Relaxed structures: Ga3Al2P3Sb2

The amount of Ge in Ga3Al2P3Sb2 was varied, by putting it in place of one Al atom (next to 4 P) in cells of 40 and 20 atoms. In each cell the atoms and the lattice relaxed.

Ge substituting for Al (next to 4 P) in Ga3Al2P3Sb2 (R3m), 12.5% Ge, relaxed in r2SCAN:
{"group": "R3m", "cell": {"a": 8.146, "c": 49.667}, "sites": [["Al", "3a", 0, 0, 0.7052], ["Al", "9b", 0.0001, 0.5, 0.1005], ["Al", "9b", 0.167, 0.334, 0.0384], ["Ga", "3a", 0, 0, 0.2973], ["Ga", "3a", 0, 0, 0.4957], ["Ga", "3a", 0, 0, 0.902], ["Ga", "9b", 0.001, 0.5005, 0.4953], ["Ga", "9b", 0.1667, 0.3335, 0.2358], ["Ga", "9b", 0.1668, 0.3336, 0.6307], ["Ge", "3a", 0, 0, 0.099], ["P", "3a", 0, 0, 0.1473], ["P", "3a", 0, 0, 0.753], ["P", "3a", 0, 0, 0.9495], ["P", "9b", 0.0003, 0.5001, 0.148], ["P", "9b", 0.1667, 0.3334, 0.2831], ["P", "9b", 0.1714, 0.3428, 0.0861], ["Sb", "3a", 0, 0, 0.3505], ["Sb", "3a", 0, 0, 0.5488], ["Sb", "9b", 0.1667, 0.3334, 0.684], ["Sb", "9b", 0.1673, 0.3346, 0.8819]]}

Ge substituting for Al (next to 4 P) in Ga3Al2P3Sb2 (R3m), 12.5% Ge, relaxed in PBEsol:
{"group": "R3m", "cell": {"a": 8.12, "c": 49.514}, "sites": [["Al", "3a", 0, 0, 0.7053], ["Al", "9b", 0.1667, 0.3334, 0.4338], ["Al", "9b", 0.1668, 0.3336, 0.0385], ["Ga", "3a", 0, 0, 0.2973], ["Ga", "3a", 0, 0, 0.4956], ["Ga", "3a", 0, 0, 0.902], ["Ga", "9b", 0.0008, 0.5004, 0.4951], ["Ga", "9b", 0.1667, 0.3334, 0.2359], ["Ga", "9b", 0.1669, 0.3337, 0.6305], ["Ge", "3a", 0, 0, 0.0989], ["P", "3a", 0, 0, 0.1473], ["P", "3a", 0, 0, 0.7531], ["P", "3a", 0, 0, 0.9496], ["P", "9b", 0.0003, 0.5001, 0.1481], ["P", "9b", 0.1667, 0.3334, 0.2833], ["P", "9b", 0.1708, 0.3416, 0.0864], ["Sb", "3a", 0, 0, 0.3505], ["Sb", "3a", 0, 0, 0.5487], ["Sb", "9b", 0.1667, 0.3334, 0.6838], ["Sb", "9b", 0.1674, 0.3348, 0.8817]]}

Ge substituting for Al (next to 4 P) in Ga3Al2P3Sb2 (R3m), 25% Ge, relaxed in r2SCAN:
20
Lattice="-4.0968 0 0 2.0484 -3.5479 0 0 2.3653 32.8361" pbc="T T T"
Ga 0 0 0.315
P -2.048 -1.183 0.98
Ge -2.048 -1.183 3.34
P 0 -2.365 3.873
Al 0 -2.365 6.248
Sb 0 0 7.27
Ga 0 0 9.927
P -2.048 -1.183 10.618
Ga -2.048 -1.183 12.976
Sb 0 -2.365 13.975
Ga -2.048 1.183 16.621
P 0 0 17.328
Al 0 0 19.698
P -2.048 -1.183 20.392
Al -2.048 -1.183 22.766
Sb -2.048 1.183 23.805
Ga -2.048 1.183 26.448
P 0 0 27.149
Ga 0 0 29.5
Sb -2.048 -1.183 30.506

Ge substituting for Al (next to 4 P) in Ga3Al2P3Sb2 (R3m), 25% Ge, relaxed in PBEsol:
20
Lattice="-4.0835 0 0 2.0418 -3.5364 0 0 2.3576 32.7313" pbc="T T T"
Ga 0 0 0.32
P -2.042 -1.179 0.969
Ge -2.042 -1.179 3.327
P 0 -2.358 3.852
Al 0 -2.358 6.222
Sb 0 0 7.252
Ga 0 0 9.902
P -2.042 -1.179 10.58
Ga -2.042 -1.179 12.932
Sb 0 -2.358 13.937
Ga -2.042 1.179 16.577
P 0 0 17.267
Al 0 0 19.636
P -2.042 -1.179 20.318
Al -2.042 -1.179 22.688
Sb -2.042 1.179 23.735
Ga -2.042 1.179 26.371
P 0 0 27.06
Ga 0 0 29.405
Sb -2.042 -1.179 30.415
